Relaxed structures: Ta2CN

One point defect at a time was put into Ta2CN: C-on-N antisite; N interstitial; B interstitial. The perfect cell has 32 atoms. Its lattice was held, and the atoms relaxed.

A neutral C-on-N antisite in Ta2CN (P-6m2), 32-atom cell, relaxed in r2SCAN:
{"group": "P3m1", "cell": {"a": 5.98, "c": 11.478}, "sites": [["C", "1b", "1/3", "2/3", 0.1266], ["C", "1b", "1/3", "2/3", 0.3779], ["C", "1b", "1/3", "2/3", 0.8721], ["C", "3d", 0.3323, 0.1661, 0.1275], ["C", "3d", 0.3338, 0.1669, 0.872], ["N", "1b", "1/3", "2/3", 0.6228], ["N", "3d", 0.3313, 0.1656, 0.6222], ["N", "3d", 0.3339, 0.167, 0.3785], ["Ta", "1a", 0, 0, 0.2482], ["Ta", "1a", 0, 0, 0.4999], ["Ta", "1a", 0, 0, 0.7516], ["Ta", "1a", 0, 0, 0.9999], ["Ta", "3d", 0.0001, 0.5, 0.7518], ["Ta", "3d", 0.0001, 0.5001, 0.0001], ["Ta", "3d", 0.001, 0.5005, 0.4994], ["Ta", "3d", 0.0017, 0.5009, 0.2488]]}

A neutral C-on-N antisite in Ta2CN (P-6m2), 32-atom cell, relaxed in PBEsol:
{"group": "P3m1", "cell": {"a": 5.949, "c": 11.43}, "sites": [["C", "1a", 0, 0, 0.1268], ["C", "1a", 0, 0, 0.3779], ["C", "1a", 0, 0, 0.8721], ["C", "3d", 0.0005, 0.5002, 0.8721], ["C", "3d", 0.5006, 0.0011, 0.1273], ["N", "1a", 0, 0, 0.6227], ["N", "3d", 0.0004, 0.5002, 0.3785], ["N", "3d", 0.501, 0.002, 0.6223], ["Ta", "1c", "2/3", "1/3", 0.2487], ["Ta", "1c", "2/3", "1/3", 0.5], ["Ta", "1c", "2/3", "1/3", 0.7512], ["Ta", "1c", "2/3", "1/3", 0.9999], ["Ta", "3d", 0.1661, 0.3323, 0.2492], ["Ta", "3d", 0.1663, 0.3326, 0.4996], ["Ta", "3d", 0.1665, 0.3331, 0], ["Ta", "3d", 0.1666, 0.3333, 0.7513]]}

A neutral N interstitial in Ta2CN (P-6m2), 32-atom cell, relaxed in r2SCAN:
33
Lattice="5.9804 0 0 -2.9902 5.1792 0 0 0 11.4781" pbc="T T T"
Ta 0.006 0.133 0.022
Ta 2.985 0.133 0.022
C 1.495 0.972 1.518
N 4.485 1.18 1.519
C 0.054 3.572 1.509
C 2.936 3.572 1.509
C 1.495 4.145 1.473
Ta 0.006 0.144 2.92
Ta 2.984 0.144 2.92
Ta -1.495 2.738 2.947
Ta 1.495 2.594 2.985
N 1.495 0.95 4.387
N 4.485 0.984 4.369
N 0.002 3.559 4.391
N 2.988 3.559 4.391
Ta -0.003 0.103 5.792
Ta 2.993 0.103 5.792
Ta -1.495 2.7 5.794
Ta 1.495 2.694 5.802
N 1.495 0.965 7.181
N 4.485 0.964 7.182
N -0.003 3.564 7.181
N 2.993 3.564 7.181
Ta 1.495 2.696 8.643
Ta -0.008 0.101 8.66
Ta 2.998 0.101 8.66
Ta -1.495 2.702 8.66
C 1.495 0.948 10.038
C 0.007 3.563 10.048
C 2.983 3.563 10.048
C 4.485 0.971 10.071
Ta 1.495 2.605 11.417
Ta -1.495 2.728 11.472

A neutral N interstitial in Ta2CN (P-6m2), 32-atom cell, relaxed in PBEsol:
33
Lattice="5.9487 0 0 -2.9744 5.1518 0 0 0 11.4299" pbc="T T T"
Ta 0.001 0.13 0.023
Ta 2.974 0.13 0.023
C 1.487 0.962 1.509
N 4.462 1.171 1.508
C 0.05 3.548 1.501
C 2.925 3.548 1.501
C 1.487 4.143 1.469
Ta 0.002 0.139 2.911
Ta 2.972 0.139 2.911
Ta -1.487 2.724 2.934
Ta 1.487 2.586 2.971
N 1.487 0.942 4.37
N 4.462 0.978 4.355
N 0.002 3.54 4.374
N 2.972 3.54 4.374
Ta -0.003 0.102 5.768
Ta 2.977 0.102 5.768
Ta -1.487 2.685 5.769
Ta 1.487 2.679 5.776
N 1.487 0.96 7.153
N 4.462 0.958 7.152
N -0.003 3.544 7.152
N 2.978 3.544 7.152
Ta -0.007 0.102 8.618
Ta 2.981 0.102 8.618
Ta -1.487 2.688 8.62
Ta 1.487 2.68 8.604
C 1.487 0.943 9.996
C 4.462 0.968 10.027
C 0.008 3.545 10.007
C 2.967 3.545 10.007
Ta 1.487 2.598 11.376
Ta -1.487 2.716 11.429

A neutral B interstitial in Ta2CN (P-6m2), 32-atom cell, relaxed in r2SCAN:
{"group": "P3m1", "cell": {"a": 5.98, "c": 11.478}, "sites": [["B", "1a", 0, 0, 0.1284], ["C", "1c", "2/3", "1/3", 0.1302], ["C", "1c", "2/3", "1/3", 0.8717], ["C", "3d", 0.1621, 0.3243, 0.1304], ["C", "3d", 0.1669, 0.3337, 0.8738], ["N", "1c", "2/3", "1/3", 0.3831], ["N", "1c", "2/3", "1/3", 0.6247], ["N", "3d", 0.1669, 0.3337, 0.6245], ["N", "3d", 0.167, 0.3341, 0.3819], ["Ta", "1b", "1/3", "2/3", 0.2543], ["Ta", "1b", "1/3", "2/3", 0.5036], ["Ta", "1b", "1/3", "2/3", 0.7537], ["Ta", "1b", "1/3", "2/3", 0.9991], ["Ta", "3d", 0.3327, 0.1664, 0.5042], ["Ta", "3d", 0.3328, 0.1664, 0.7526], ["Ta", "3d", 0.3396, 0.1698, 0.998], ["Ta", "3d", 0.3431, 0.1715, 0.256]]}

A neutral B interstitial in Ta2CN (P-6m2), 32-atom cell, relaxed in PBEsol:
{"group": "P3m1", "cell": {"a": 5.949, "c": 11.43}, "sites": [["B", "1a", 0, 0, 0.1283], ["C", "1c", "2/3", "1/3", 0.1302], ["C", "1c", "2/3", "1/3", 0.8717], ["C", "3d", 0.1627, 0.3254, 0.1303], ["C", "3d", 0.1669, 0.3337, 0.874], ["N", "1c", "2/3", "1/3", 0.3832], ["N", "1c", "2/3", "1/3", 0.6247], ["N", "3d", 0.1669, 0.3338, 0.6245], ["N", "3d", 0.167, 0.3341, 0.3819], ["Ta", "1b", "1/3", "2/3", 0.2544], ["Ta", "1b", "1/3", "2/3", 0.5035], ["Ta", "1b", "1/3", "2/3", 0.7532], ["Ta", "1b", "1/3", "2/3", 0.9996], ["Ta", "3d", 0.3327, 0.1664, 0.5042], ["Ta", "3d", 0.3329, 0.1664, 0.7521], ["Ta", "3d", 0.3394, 0.1697, 0.998], ["Ta", "3d", 0.3424, 0.1712, 0.2564]]}
